Relaxed structures: La3Au3Sb4

In La3Au3Sb4, one Au atom in 12 was replaced by Zn, Ag or Hg. All runs used one cell of 40 atoms, in which the atoms and the lattice relaxed.

Zn substituting for Au in La3Au3Sb4 (I-43d), 1 in 12, relaxed in r2SCAN:
{"group": "P-4", "cell": {"a": 10.223, "c": 10.168}, "sites": [["Au", "1d", 0.5, 0.5, 0.5], ["Au", "2g", 0, 0.5, 0.7487], ["Au", "4h", 0.1243, 0.2503, 0.3755], ["Au", "4h", 0.2506, 0.6256, 0.1256], ["La", "1b", 0, 0, 0.5], ["La", "1c", 0.5, 0.5, 0], ["La", "2g", 0, 0.5, 0.2484], ["La", "4h", 0.1276, 0.7466, 0.8737], ["La", "4h", 0.2503, 0.3752, 0.6242], ["Sb", "4h", 0.0823, 0.8377, 0.2025], ["Sb", "4h", 0.0847, 0.6656, 0.5395], ["Sb", "4h", 0.1653, 0.4158, 0.9594], ["Sb", "4h", 0.3346, 0.4158, 0.2898], ["Zn", "1a", 0, 0, 0]]}

Zn substituting for Au in La3Au3Sb4 (I-43d), 1 in 12, relaxed in PBEsol:
{"group": "P-4", "cell": {"a": 10.082, "c": 10.038}, "sites": [["Au", "1d", 0.5, 0.5, 0.5], ["Au", "2g", 0, 0.5, 0.7492], ["Au", "4h", 0.1245, 0.2501, 0.3752], ["Au", "4h", 0.2504, 0.6253, 0.1255], ["La", "1b", 0, 0, 0.5], ["La", "1c", 0.5, 0.5, 0], ["La", "2g", 0, 0.5, 0.2489], ["La", "4h", 0.1267, 0.7475, 0.8745], ["La", "4h", 0.2502, 0.375, 0.6244], ["Sb", "4h", 0.0844, 0.8389, 0.2055], ["Sb", "4h", 0.0865, 0.6636, 0.5379], ["Sb", "4h", 0.1634, 0.4135, 0.9614], ["Sb", "4h", 0.3365, 0.4136, 0.2881], ["Zn", "1a", 0, 0, 0]]}

Ag substituting for Au in La3Au3Sb4 (I-43d), 1 in 12, relaxed in r2SCAN:
{"group": "P-4", "cell": {"a": 10.214, "c": 10.215}, "sites": [["Ag", "1a", 0, 0, 0], ["Au", "1d", 0.5, 0.5, 0.5], ["Au", "2g", 0, 0.5, 0.7501], ["Au", "4h", 0.1247, 0.2496, 0.3751], ["Au", "4h", 0.2503, 0.6242, 0.1253], ["La", "1b", 0, 0, 0.5], ["La", "1c", 0.5, 0.5, 0], ["La", "2g", 0, 0.5, 0.2508], ["La", "4h", 0.126, 0.7486, 0.8748], ["La", "4h", 0.25, 0.3743, 0.6251], ["Sb", "4h", 0.0834, 0.6662, 0.5417], ["Sb", "4h", 0.0841, 0.8332, 0.2074], ["Sb", "4h", 0.1664, 0.416, 0.9588], ["Sb", "4h", 0.3338, 0.4158, 0.2915]]}

Ag substituting for Au in La3Au3Sb4 (I-43d), 1 in 12, relaxed in PBEsol:
{"group": "P-4", "cell": {"a": 10.077, "c": 10.077}, "sites": [["Ag", "1a", 0, 0, 0], ["Au", "1d", 0.5, 0.5, 0.5], ["Au", "2g", 0, 0.5, 0.75], ["Au", "4h", 0.1247, 0.2497, 0.375], ["Au", "4h", 0.2502, 0.6244, 0.1252], ["La", "1b", 0, 0, 0.5], ["La", "1c", 0.5, 0.5, 0], ["La", "2g", 0, 0.5, 0.2505], ["La", "4h", 0.1257, 0.7489, 0.8749], ["La", "4h", 0.2499, 0.3744, 0.625], ["Sb", "4h", 0.0856, 0.6642, 0.5395], ["Sb", "4h", 0.0859, 0.8356, 0.2094], ["Sb", "4h", 0.1642, 0.4139, 0.9608], ["Sb", "4h", 0.3358, 0.4138, 0.2894]]}

Hg substituting for Au in La3Au3Sb4 (I-43d), 1 in 12, relaxed in r2SCAN:
{"group": "P-4", "cell": {"a": 10.233, "c": 10.231}, "sites": [["Au", "1d", 0.5, 0.5, 0.5], ["Au", "2g", 0, 0.5, 0.7496], ["Au", "4h", 0.1258, 0.2509, 0.3767], ["Au", "4h", 0.2513, 0.6241, 0.1247], ["Hg", "1a", 0, 0, 0], ["La", "1b", 0, 0, 0.5], ["La", "1c", 0.5, 0.5, 0], ["La", "2g", 0, 0.5, 0.2506], ["La", "4h", 0.1289, 0.7457, 0.8722], ["La", "4h", 0.2503, 0.3771, 0.6246], ["Sb", "4h", 0.0846, 0.6656, 0.5398], ["Sb", "4h", 0.0868, 0.83, 0.2142], ["Sb", "4h", 0.1657, 0.4149, 0.9596], ["Sb", "4h", 0.3344, 0.4162, 0.2907]]}

Hg substituting for Au in La3Au3Sb4 (I-43d), 1 in 12, relaxed in PBEsol:
{"group": "P-4", "cell": {"a": 10.097, "c": 10.092}, "sites": [["Au", "1d", 0.5, 0.5, 0.5], ["Au", "2g", 0, 0.5, 0.7495], ["Au", "4h", 0.1259, 0.2508, 0.3763], ["Au", "4h", 0.2511, 0.6243, 0.1246], ["Hg", "1a", 0, 0, 0], ["La", "1b", 0, 0, 0.5], ["La", "1c", 0.5, 0.5, 0], ["La", "2g", 0, 0.5, 0.2503], ["La", "4h", 0.128, 0.746, 0.8724], ["La", "4h", 0.2503, 0.3771, 0.6245], ["Sb", "4h", 0.0865, 0.6637, 0.5378], ["Sb", "4h", 0.0889, 0.8322, 0.2163], ["Sb", "4h", 0.1637, 0.413, 0.9615], ["Sb", "4h", 0.3363, 0.4143, 0.2886]]}
